Monoclinic Eu3Fe2O5 from first principles

The starting structure is that of Sr3Fe2O5 (Immm), with Sr replaced by Eu.

Method
VASP relaxed the atoms and the lattice in PBE+U, with PBE PAW potentials (O, Fe_pv, Eu), a 520 eV cutoff, Gaussian smearing of 0.05 eV, U = 5.3 eV on Fe d, U = 6 eV on Eu f and 6×3×6 k-points along the computed cell's own vectors. The spins are collinear and spin–orbit coupling is left out, so no moment has an orbital part. An atom's moment is the part within a sphere round it, so the atoms' moments needn't add up to the cell's. In a test, such moments on V to Ni lay typically 0.2 to 0.4 μB from measured ordered moments. In a test, a search of spin orders like the one below ended with antiparallel spins for three in four known antiferromagnets, and with parallel ones for seven in eight ferromagnets.

Computing times, on virtual CPUs of a shared Intel Xeon server
Method | k-points | Work | Runs | Total CPU time
PBE+U (VASP) | 6×3×6 | 1 cell of 20 atoms, relaxed | 10 | 82 h
A total includes any relaxation, mostly from another method's geometry, and further runs for band edges, spin states, other properties or references, whose cells and meshes can differ.

The relaxed crystal lies within 0.1 Å of the higher symmetry Immm. In a test of crystals so near a higher symmetry, about one in twenty had stopped over 1 meV per atom short of its minimum. The PBE+U formation energy is against the pure elements, each relaxed by the same method but with no U on Fe. It includes the fitted corrections of Wang et al. (2021) that the Materials Project uses: −0.687 eV for each O and −2.256 eV for each Fe. In a test on known compounds, such values lay typically 0.05 eV per atom from measured enthalpies, and over 0.18 in one case of ten. It doesn't show whether the crystal is stable against other compounds.

Structure
The crystal is monoclinic (C2/m). Its 20-atom cell in JSON:
{"lattice_angstrom": [[-3.5249, 0.0, 0.0], [0.0, 8.0173, 0.0119], [1.7624, -2.02, -10.539]], "species": ["O", "O", "O", "O", "O", "O", "O", "O", "O", "O", "Fe", "Fe", "Fe", "Fe", "Eu", "Eu", "Eu", "Eu", "Eu", "Eu"], "fractional": [[0.8061, 0.4031, 0.6123], [0.1939, 0.0969, 0.3877], [0.9036, 0.202, 0.8073], [0.0964, 0.298, 0.1927], [0.0, 0.0, 0.0], [0.8061, 0.9031, 0.6123], [0.1939, 0.5969, 0.3877], [0.9036, 0.702, 0.8073], [0.0964, 0.798, 0.1927], [0.0, 0.5, 0.0], [0.9032, 0.4518, 0.8064], [0.0968, 0.0482, 0.1936], [0.9032, 0.9518, 0.8064], [0.0968, 0.5482, 0.1936], [0.6882, 0.3427, 0.3764], [0.3118, 0.1573, 0.6236], [0.5, 0.25, 0.0], [0.6882, 0.8427, 0.3764], [0.3118, 0.6573, 0.6236], [0.5, 0.75, 0.0]]}

Spin moments in μB, in the same order of atoms:
PBE+U: 0.06 0.06 0.00 0.00 0.00 −0.06 −0.06 0.00 0.00 0.00 3.67 3.67 −3.67 −3.67 −6.70 −6.70 6.71 6.70 6.70 −6.71

Results
Net spin moment of the 20-atom cell: PBE+U gives 0.00 μB
Formation energy: PBE+U gives −2.438 eV/atom
Volume: PBE+U gives 14.89 Å³ per atom

In PBE+U the state given has antiparallel spins that cancel, and a gap at the computed k-points. Its spins started with sizes of 5 μB on Fe and 7 μB on Eu. The cell was doubled to hold this order. The crystal was first relaxed from a start with parallel spins, and two other patterns of signs were then tried at that geometry. The lower lay 28 meV per atom of Eu or Fe below the first state, so it was relaxed in its turn and is the one given. The first had parallel spins, with a net moment of 58.00 μB for this cell. An order that wasn't tried may lie lower. The relaxation kept the symmetry of the atoms and their starting spins. Any distortions of under 0.02 Å were then averaged out. The crystal started in the space group Immm and ended in C2/m. That change may belong to this one state at 0 K, and need not be seen in a sample.